Relaxed structures: SnGe2Te3

Films of SnGe2Te3 with (010) faces were cut to different thicknesses. Each has the bulk's composition, and bare surfaces. Indices refer to the conventional cell of the ordered crystal (Cm). On the hexagonal axes of the simpler crystal in which Ge and Sn aren't told apart, (010) is of the type {11-20}. The in-plane lattice was held at the bulk's, and all atoms relaxed.

The (010) surface of SnGe2Te3 (Cm), 4.3 Å film, relaxed in PBE (GPAW):
12
Lattice="18.612 0.0123 0 -0.1849 4.4965 0 0 0 15.1589" pbc="T T F"
Te 6.107 2.162 6.367
Te 12.596 2.15 6.447
Sn 9.204 2.16 6.47
Te 0.081 2.151 6.738
Ge 2.985 2.15 6.991
Ge 15.416 2.18 7.041
Ge 6.017 4.422 8.118
Ge 12.199 4.404 8.168
Te 9.295 4.406 8.421
Te 3.197 4.393 8.712
Sn 18.418 4.415 8.689
Te 15.321 4.416 8.792

The (010) surface of SnGe2Te3 (Cm), 6.5 Å film, relaxed in PBE (GPAW):
18
Lattice="18.612 0.0123 0 -0.1849 4.4965 0 0 0 17.3178" pbc="T T F"
Te 0.247 2.103 6.482
Sn 8.983 2.209 6.537
Te 6.225 2.131 6.638
Te 12.627 2.105 6.639
Ge 2.824 2.181 6.776
Ge 15.202 2.191 6.777
Sn -0.004 4.358 8.659
Te 3.113 4.42 8.659
Ge 6.196 4.413 8.659
Ge 12.421 4.415 8.659
Te 15.381 4.448 8.659
Te 9.291 4.46 8.659
Ge 2.824 2.181 10.542
Ge 15.202 2.191 10.541
Te 6.225 2.131 10.68
Te 12.627 2.105 10.679
Te 0.247 2.103 10.835
Sn 8.983 2.209 10.781

The (010) surface of SnGe2Te3 (Cm), 8.6 Å film, relaxed in PBE (GPAW):
24
Lattice="18.612 0.0123 0 -0.1849 4.4965 0 0 0 19.4768" pbc="T T F"
Te 6.141 2.152 6.376
Sn 9.129 2.166 6.438
Te 0.131 2.138 6.48
Te 12.634 2.156 6.491
Ge 2.906 2.143 6.88
Ge 15.371 2.191 6.994
Ge 6.003 4.409 8.173
Ge 12.257 4.432 8.261
Te 9.307 4.408 8.409
Sn -0.159 4.398 8.465
Te 3.135 4.373 8.641
Te 15.367 4.433 8.767
Te 6.153 2.178 10.71
Te 12.534 2.131 10.836
Sn 9.24 2.156 11.012
Te 0.094 2.154 11.067
Ge 3.044 2.177 11.216
Ge 15.402 2.167 11.304
Ge 5.973 4.433 12.483
Ge 12.12 4.397 12.597
Te 3.236 4.398 12.985
Te 9.345 4.393 12.997
Sn 18.342 4.42 13.039
Te 15.354 4.407 13.1
